HgPCl (R3m)

HgPCl was derived from HgPBr (Cm; itself made from AuTe2 by substitution) by replacing Br by Cl.

How was it computed?
PBE+D3(BJ): plane-wave DFT (VASP), gave the structure

Computing times, on virtual CPUs of a shared server
Method | k-points | One run
PBE+D3(BJ) (VASP) | 10×10×7 | 3.3 min on 1 CPU
One run is the wall time to compute the 3-atom cell from scratch, at fixed geometry with those k-points, plus any analysis of its bands, orbitals and charges, which differs between methods.

A machine-learned potential finds that this structure, once disturbed, distorts and gains at least 45 meV per atom. The formation energy's elemental references include orthorhombic P.

Where are the atoms?
The crystal is trigonal (R3m). Its primitive cell in POSCAR format:
HgPCl
1.0
3.699 -2.2012 0.9238
3.699 2.2012 0.9238
1.2839 0 5.3493
P Cl Hg
1 1 1
Direct
0.598 0.598 0.8726
0.4527 0.4527 0.3087
0.9493 0.9493 0.8187

Hg has 3 P at 2.56 Å.

What does the calculation predict?
Property | PBE+D3(BJ)
Formation energy (eV/atom) | −0.122
Volume per atom (Å³) | 27.30

It has no band gap in PBE+D3(BJ).